Crystal record: Sr4Zn (I4/m)

The starting structure is a calculated one from the Alexandria database (agm003195109).

How was it computed?
We optimised the atoms and lattice with plane-wave r2SCAN in VASP, keeping the symmetry. We then ran BEEF-vdW (VASP) on the result. For comparison we relaxed it with PBEsol (Quantum ESPRESSO) and the machine-learned potential PET-MAD-S 1.6.

Computing times, on virtual CPUs of a shared Intel Xeon server
Method | k-points | One run
r2SCAN (VASP) | 10×10×10 | not given
r2SCAN (GPAW) | 10×10×10 | 16 min on 8 CPUs
PBEsol (Quantum ESPRESSO) | 10×10×10 | not given
BEEF-vdW (VASP) | 10×10×10 | not given
PET-MAD-S 1.6 | n/a | under 1 s on 1 CPU
One run is the wall time to compute the 5-atom cell from scratch, at fixed geometry with those k-points, plus any analysis of its bands, orbitals and charges, which differs between methods.

BEEF-vdW is a GGA with nonlocal correlation for dispersion forces, fitted with surface chemistry in mind. The density of states is a broadened average over interpolated bands, and can be 20% or more from the value at the Fermi level itself.

Where are the atoms?
The crystal is tetragonal (I4/m). Its primitive cell in fractional coordinates:
a, b, c = 4.091, 7.664, 7.664 Å; α, β, γ = 94.08°, 105.48°, 74.52°
Zn 0 0 0
Sr 0.5634 0.1898 0.3167
Sr 0.4366 0.8102 0.6833
Sr 0.7532 0.6833 0.1898
Sr 0.2468 0.3167 0.8102

What is known of its stability?
At 0 K, PET-MAD-S 1.6 finds no imaginary vibration in a supercell of 80 atoms.

What does the calculation predict?
Property | Method and value
Formation energy (eV/atom) | r2SCAN gives −0.055, PBEsol gives −0.040, PET-MAD-S 1.6 gives −0.038
Volume per atom (Å³) | r2SCAN gives 44.63, PBEsol gives 41.63, PET-MAD-S 1.6 gives 44.93
Bulk modulus (GPa) | PET-MAD-S 1.6 gives 12
Density of states at E_F (states/eV per atom) | r2SCAN gives 1.13, PBEsol gives 1.22, BEEF-vdW gives 1.24

It has no band gap in r2SCAN, and the states at the Fermi level are mainly Sr d and Zn p.